Relaxed structures: In3Al2P2As3

Films of In3Al2P2As3 with (11-20) faces were cut to different thicknesses. Each has the bulk's composition, and bare surfaces. Indices refer to the conventional cell of the ordered crystal (R3m). The in-plane lattice was held at the bulk's, and all atoms relaxed.

In3Al2P2As3 (R3m), relaxed in r2SCAN (VASP):
{"group": "R3m", "cell": {"a": 4.139, "c": 50.655}, "sites": [["Al", "3a", 0, 0, 0.1499], ["Al", "3a", 0, 0, 0.3522], ["As", "3a", 0, 0, 0.004], ["As", "3a", 0, 0, 0.5989], ["As", "3a", 0, 0, 0.8016], ["In", "3a", 0, 0, 0.5471], ["In", "3a", 0, 0, 0.7494], ["In", "3a", 0, 0, 0.9518], ["P", "3a", 0, 0, 0.1964], ["P", "3a", 0, 0, 0.3987]]}

In3Al2P2As3 (R3m), relaxed in PBEsol (VASP):
{"group": "R3m", "cell": {"a": 4.132, "c": 50.505}, "sites": [["Al", "3a", 0, 0, 0.1498], ["Al", "3a", 0, 0, 0.3522], ["As", "3a", 0, 0, 0.0039], ["As", "3a", 0, 0, 0.5989], ["As", "3a", 0, 0, 0.8016], ["In", "3a", 0, 0, 0.547], ["In", "3a", 0, 0, 0.7494], ["In", "3a", 0, 0, 0.9518], ["P", "3a", 0, 0, 0.1965], ["P", "3a", 0, 0, 0.3989]]}

The (11-20) surface of In3Al2P2As3 (R3m), 4.1 Å film, relaxed in r2SCAN (VASP):
20
Lattice="17.0514 0.0028 0 -1.0058 7.0979 0 0 0 15.0661" pbc="T T F"
As 2.692 6.227 6.085
P 13.787 0.566 6.29
P 6.795 2.079 6.288
As 16.558 3.287 6.344
As 9.579 4.789 6.353
Al 15.817 1.149 7.246
Al 8.837 2.644 7.232
In 4.96 6.967 7.163
In 1.833 4.051 7.261
In 11.907 5.523 7.268
In 2.336 0.502 7.805
In 12.41 1.974 7.798
Al 15.314 4.698 7.821
Al 8.334 6.192 7.834
In 5.462 3.418 7.903
As 10.082 1.24 8.713
As 16.055 6.836 8.722
P 13.284 4.115 8.776
P 6.292 5.628 8.778
As 3.195 2.678 8.981

The (11-20) surface of In3Al2P2As3 (R3m), 4.1 Å film, relaxed in PBEsol (VASP):
20
Lattice="17.0033 0 0 -1.0041 7.086 0 0 0 15.0661" pbc="T T F"
As 2.683 6.223 6.084
P 13.745 0.559 6.279
P 6.779 2.064 6.278
As 16.515 3.278 6.309
As 9.561 4.769 6.317
In 4.941 6.955 7.185
Al 15.769 1.153 7.268
Al 8.814 2.637 7.257
In 1.818 4.055 7.27
In 11.872 5.509 7.273
In 2.32 0.512 7.796
In 12.374 1.966 7.793
Al 15.267 4.696 7.798
Al 8.312 6.18 7.809
In 5.443 3.412 7.881
As 10.063 1.226 8.749
P 13.243 4.102 8.787
P 6.277 5.607 8.788
As 16.013 6.821 8.757
As 3.185 2.68 8.982

The (11-20) surface of In3Al2P2As3 (R3m), 6.2 Å film, relaxed in r2SCAN (VASP):
30
Lattice="17.0514 0.0028 0 -1.0058 7.0979 0 0 0 17.1321" pbc="T T F"
As 2.504 6.452 6.122
P 13.63 0.738 6.284
P 6.715 2.185 6.273
As 16.345 3.483 6.354
As 9.407 4.949 6.354
In 1.81 4.028 6.78
In 11.912 5.491 6.837
In 4.99 6.925 6.789
Al 15.798 1.19 6.949
Al 8.875 2.65 6.941
In 2.652 0.127 8.566
As 10.088 1.245 8.566
In 12.732 1.638 8.566
As 3.22 2.701 8.566
In 5.849 3.071 8.566
P 13.235 4.146 8.566
Al 15.599 4.39 8.566
P 6.275 5.601 8.566
Al 8.645 5.85 8.566
As 16.025 6.887 8.566
Al 15.798 1.19 10.183
Al 8.875 2.65 10.191
In 11.912 5.491 10.295
In 4.99 6.925 10.343
In 1.81 4.028 10.352
P 13.63 0.738 10.848
As 16.345 3.483 10.778
As 9.407 4.949 10.778
P 6.715 2.185 10.859
As 2.504 6.452 11.01

The (11-20) surface of In3Al2P2As3 (R3m), 6.2 Å film, relaxed in PBEsol (VASP):
30
Lattice="17.0033 0 0 -1.0041 7.086 0 0 0 17.1321" pbc="T T F"
As 2.492 6.447 6.122
P 13.578 0.745 6.277
P 6.683 2.189 6.268
As 16.293 3.482 6.336
As 9.373 4.946 6.335
In 1.802 4.028 6.804
In 4.969 6.921 6.812
In 11.872 5.49 6.857
Al 15.75 1.187 6.971
Al 8.848 2.645 6.964
In 2.656 0.112 8.566
As 10.077 1.222 8.566
In 12.715 1.626 8.566
As 3.221 2.687 8.566
In 5.85 3.056 8.566
P 13.199 4.134 8.566
Al 15.57 4.355 8.566
P 6.26 5.586 8.566
Al 8.636 5.814 8.566
As 15.992 6.852 8.566
Al 15.75 1.187 10.161
Al 8.848 2.645 10.168
In 1.802 4.028 10.328
In 11.872 5.49 10.275
In 4.969 6.921 10.32
As 16.293 3.482 10.796
As 9.373 4.946 10.797
P 13.578 0.745 10.855
P 6.683 2.189 10.864
As 2.492 6.447 11.01

The (11-20) surface of In3Al2P2As3 (R3m), 8.3 Å film, relaxed in r2SCAN (VASP):
40
Lattice="17.0514 0.0028 0 -1.0058 7.0979 0 0 0 19.1982" pbc="T T F"
As 2.53 6.437 6.021
P 6.711 2.187 6.249
P 13.626 0.732 6.26
As 16.329 3.49 6.369
As 9.426 4.946 6.371
In 1.765 4.098 6.885
In 4.951 6.964 6.889
Al 8.826 2.686 7.043
In 11.892 5.536 6.985
Al 15.746 1.227 7.05
In 2.564 0.221 8.333
In 12.648 1.701 8.416
In 5.749 3.143 8.416
Al 15.553 4.464 8.494
Al 8.597 5.921 8.476
As 10.031 1.294 8.632
As 3.146 2.758 8.628
P 13.207 4.179 8.648
P 6.247 5.641 8.611
As 15.986 6.935 8.615
P 13.71 0.63 10.55
P 6.749 2.093 10.587
As 16.489 3.386 10.583
As 9.528 4.843 10.566
As 2.643 6.307 10.571
Al 16.056 0.915 10.705
Al 9.099 2.372 10.722
In 12.145 5.25 10.782
In 5.246 6.692 10.782
In 2.061 3.77 10.865
Al 15.243 4.776 12.148
In 12.395 1.987 12.213
Al 8.323 6.234 12.155
In 2.267 0.549 12.313
In 5.454 3.415 12.31
As 9.929 1.397 12.827
As 15.826 7.038 12.83
P 13.123 4.281 12.938
P 6.208 5.736 12.949
As 3.033 2.888 13.177

The (11-20) surface of In3Al2P2As3 (R3m), 8.3 Å film, relaxed in PBEsol (VASP):
40
Lattice="17.0033 0 0 -1.0041 7.086 0 0 0 19.1982" pbc="T T F"
As 2.522 6.427 6.021
P 6.679 2.19 6.249
P 13.574 0.736 6.261
As 16.282 3.482 6.342
As 9.398 4.939 6.344
In 1.754 4.099 6.917
In 4.926 6.965 6.922
In 11.849 5.536 7.016
Al 15.692 1.23 7.089
Al 8.792 2.688 7.081
In 2.563 0.216 8.331
In 12.618 1.696 8.424
In 5.738 3.137 8.421
Al 15.522 4.438 8.484
Al 8.582 5.894 8.466
As 10.012 1.276 8.65
As 3.141 2.75 8.641
P 6.229 5.629 8.62
As 15.951 6.906 8.631
P 13.172 4.168 8.655
P 13.674 0.625 10.543
As 9.51 4.819 10.548
P 6.731 2.086 10.578
As 16.453 3.363 10.567
As 2.639 6.293 10.557
Al 16.024 0.895 10.714
Al 9.084 2.351 10.732
In 12.116 5.239 10.774
In 5.235 6.68 10.777
In 2.061 3.759 10.868
Al 15.19 4.773 12.109
Al 8.29 6.231 12.117
In 12.351 1.993 12.182
In 2.256 0.556 12.282
In 5.428 3.422 12.276
As 9.9 1.396 12.854
P 13.072 4.279 12.937
P 6.177 5.733 12.949
As 15.78 7.025 12.856
As 3.024 2.884 13.177
